Nb3MoCu2Al6 (P3m1)

Nb3MoCu2Al6 was modelled from Nb2CuAl3 (P63/mmc) by replacing 25% of the Nb by Mo in an ordered pattern.

The geometry is from r2SCAN (VASP, 500 eV cutoff) under symmetry constraints. Single-point runs followed with the hybrid HSE06 (VASP). Values from PBEsol (Quantum ESPRESSO) and the machine-learned potential PET-OMat-S follow a separate relaxation.

Computing times, on virtual CPUs of a shared AMD EPYC server
Method | k-points | One run
r2SCAN (VASP) | 7×7×4 | not given
r2SCAN (GPAW) | 7×7×4 | 9.1 min on 8 CPUs
PBEsol (Quantum ESPRESSO) | 7×7×4 | not given
OFR2 (VASP) | 7×7×4 | not given
HSE06 (VASP) | 6×6×4 | not given
PET-OMat-S | n/a | under 1 s on 1 CPU
One run is the wall time to compute the 12-atom cell from scratch, at fixed geometry with those k-points, plus any analysis of its bands, orbitals and charges, which differs between methods. HSE06 (VASP) takes its exact exchange from every second k-point along each axis.

HSE06 tends to make a metal's bands too wide and its moments too large, so a GGA is often nearer to measurement. The density of states is a broadened average over interpolated bands, and can be 20% or more from the value at the Fermi level itself.

The crystal is trigonal (P3m1). Its primitive cell in extended XYZ format, in Å:
12
Lattice="5.1 0 0 -2.55 4.4167 0 0 0 7.8684" pbc="T T T"
Al 2.55 2.918 1.954
Al 0 1.498 5.911
Al -1.253 3.668 5.911
Al 3.802 0.749 1.954
Al 1.298 0.749 1.954
Al 1.253 3.668 5.911
Cu 0 0 0.002
Cu 0 0 3.921
Mo 0 2.944 0.553
Nb 2.55 1.472 7.358
Nb 2.55 1.472 4.478
Nb 0 2.944 3.371

Formation energy (eV/atom): r2SCAN gives −0.435, PBEsol gives −0.369, PET-OMat-S gives −0.332
Volume per atom (Å³): r2SCAN gives 14.77, PBEsol gives 14.57, PET-OMat-S gives 15.05
Bulk modulus (GPa): PET-OMat-S gives 144
Density of states within 0.4 eV of E_F (states/eV per atom): r2SCAN gives 0.31, HSE06 gives 0.23, PBEsol gives 0.35

It has no band gap in r2SCAN, and the states at the Fermi level are mainly Nb d and Mo d. It has none in HSE06 either.

At 0 K, PET-OMat-S finds no imaginary vibration in a supercell of 48 atoms. Its r2SCAN energy of mixing from Nb2CuAl3 and Mo2CuAl3 in the P63/mmc structure is −11 meV/atom.